Relaxed structures: Pd15CuIn4

One point defect at a time was put into Pd15CuIn4: Pd vacancy (site 6 of 6); N interstitial. The perfect cell has 40 atoms. Its lattice was held, and the atoms relaxed.

Pd15CuIn4 (P4/mmm), relaxed in r2SCAN:
{"group": "P4/mmm", "cell": {"a": 3.99, "c": 19.615}, "sites": [["Cu", "1c", 0.5, 0.5, 0], ["In", "2h", 0.5, 0.5, 0.194], ["In", "2h", 0.5, 0.5, 0.3982], ["Pd", "1a", 0, 0, 0], ["Pd", "2e", 0, 0.5, 0.5], ["Pd", "2g", 0, 0, 0.1927], ["Pd", "2g", 0, 0, 0.3972], ["Pd", "4i", 0, 0.5, 0.0924], ["Pd", "4i", 0, 0.5, 0.2951]]}

Pd15CuIn4 (P4/mmm), relaxed in PBEsol:
{"group": "P4/mmm", "cell": {"a": 3.959, "c": 19.493}, "sites": [["Cu", "1c", 0.5, 0.5, 0], ["In", "2h", 0.5, 0.5, 0.1941], ["In", "2h", 0.5, 0.5, 0.3981], ["Pd", "1a", 0, 0, 0], ["Pd", "2e", 0, 0.5, 0.5], ["Pd", "2g", 0, 0, 0.1929], ["Pd", "2g", 0, 0, 0.3972], ["Pd", "4i", 0, 0.5, 0.0923], ["Pd", "4i", 0, 0.5, 0.2952]]}

A neutral Pd vacancy (site 6 of 6) in Pd15CuIn4 (P4/mmm), 40-atom cell, relaxed in r2SCAN:
39
Lattice="-3.9903 3.9903 0 -3.9903 -3.9903 0 3.9903 0 19.6153" pbc="T T T"
Cu -1.994 -1.995 0.022
Pd -3.99 0.006 0.023
Cu -1.996 1.995 0.022
Pd -3.99 3.984 0.023
Pd -3.99 -1.995 1.836
Pd -5.985 0 1.856
Pd -1.995 0 1.856
Pd -3.99 1.995 1.854
Pd -3.99 -0.033 3.826
Pd 0 0.033 3.826
In -2.022 -1.995 3.851
In -1.968 1.995 3.851
Pd -5.985 0 5.79
Pd -1.995 0 5.79
Pd -3.99 1.995 5.789
Pd -3.99 -0.025 7.75
Pd 0 0.025 7.75
In -2.024 -1.995 7.764
In -1.967 1.995 7.764
Pd -3.99 -1.995 9.778
Pd -5.985 0 9.764
Pd -1.995 0 9.764
Pd -3.99 1.995 9.772
In -1.99 -1.995 11.785
Pd -3.99 -0.002 11.796
Pd 0 0.002 11.796
In -2 1.995 11.785
Pd 0 -1.995 13.815
Pd -1.995 0 13.813
Pd 1.995 0 13.813
Pd 0 1.995 13.812
In -1.995 -1.995 15.811
Pd -3.99 0.002 15.831
Pd 0 -0.002 15.831
In -1.995 1.995 15.811
Pd 0 -1.995 17.822
Pd -1.995 0 17.814
Pd 1.995 0 17.814
Pd 0 1.995 17.809

A neutral Pd vacancy (site 6 of 6) in Pd15CuIn4 (P4/mmm), 40-atom cell, relaxed in PBEsol:
39
Lattice="-3.959 3.959 0 -3.959 -3.959 0 3.959 0 19.4929" pbc="T T T"
Cu -1.978 -1.979 0.022
Pd -3.959 0.005 0.022
Pd 0 -0.005 0.022
Cu -1.981 1.979 0.022
Pd -3.959 -1.979 1.824
Pd -5.938 0 1.841
Pd -1.98 0 1.841
Pd -3.959 1.979 1.837
In -2.014 -1.979 3.834
Pd -3.959 -0.021 3.799
Pd 0 0.021 3.799
In -1.945 1.979 3.834
Pd -5.938 0 5.756
Pd -1.979 0 5.756
Pd -3.959 1.979 5.753
In -2.017 -1.979 7.711
Pd -3.959 -0.011 7.707
Pd 0 0.011 7.707
In -1.942 1.979 7.711
Pd -3.959 -1.979 9.715
Pd -5.938 0 9.705
Pd -1.979 0 9.705
Pd -3.959 1.979 9.713
In -1.975 -1.979 11.711
Pd -3.959 -0.002 11.723
Pd 0 0.002 11.723
In -1.984 1.979 11.711
Pd 0 -1.979 13.728
Pd -1.979 0 13.726
Pd 1.979 0 13.726
Pd 0 1.979 13.726
In -1.98 -1.979 15.71
Pd -3.959 0.002 15.732
Pd 0 -0.002 15.732
In -1.979 1.979 15.71
Pd 0 -1.979 17.712
Pd -1.979 0 17.705
Pd 1.98 0 17.705
Pd 0 1.979 17.701

A neutral N interstitial in Pd15CuIn4 (P4/mmm), 40-atom cell, relaxed in r2SCAN:
{"group": "Fmmm", "cell": {"a": 7.981, "b": 7.981, "c": 39.231}, "sites": [["Cu", "8h", 0, 0.2465, 0], ["In", "16m", 0, 0.247, 0.099], ["In", "16m", 0, 0.2492, 0.3003], ["N", "4b", 0, 0, 0.5], ["Pd", "8f", 0.25, 0.25, 0.25], ["Pd", "8g", 0.2452, 0, 0], ["Pd", "8i", 0, 0, 0.0474], ["Pd", "8i", 0, 0, 0.1497], ["Pd", "8i", 0, 0, 0.2497], ["Pd", "8i", 0, 0, 0.3514], ["Pd", "8i", 0, 0, 0.4486], ["Pd", "16j", 0.25, 0.25, 0.0484], ["Pd", "16j", 0.25, 0.25, 0.1491], ["Pd", "16n", 0.2466, 0, 0.0987], ["Pd", "16n", 0.2489, 0, 0.3005]]}

A neutral N interstitial in Pd15CuIn4 (P4/mmm), 40-atom cell, relaxed in PBEsol:
{"group": "Fmmm", "cell": {"a": 7.918, "b": 7.918, "c": 38.986}, "sites": [["Cu", "8h", 0, 0.246, 0], ["In", "16m", 0, 0.2469, 0.0989], ["In", "16m", 0, 0.2494, 0.3003], ["N", "4b", 0, 0, 0.5], ["Pd", "8f", 0.25, 0.25, 0.25], ["Pd", "8g", 0.2458, 0, 0], ["Pd", "8i", 0, 0, 0.0474], ["Pd", "8i", 0, 0, 0.1497], ["Pd", "8i", 0, 0, 0.2498], ["Pd", "8i", 0, 0, 0.3513], ["Pd", "8i", 0, 0, 0.4489], ["Pd", "16j", 0.25, 0.25, 0.0482], ["Pd", "16j", 0.25, 0.25, 0.1491], ["Pd", "16n", 0.2472, 0, 0.0987], ["Pd", "16n", 0.2491, 0, 0.3005]]}
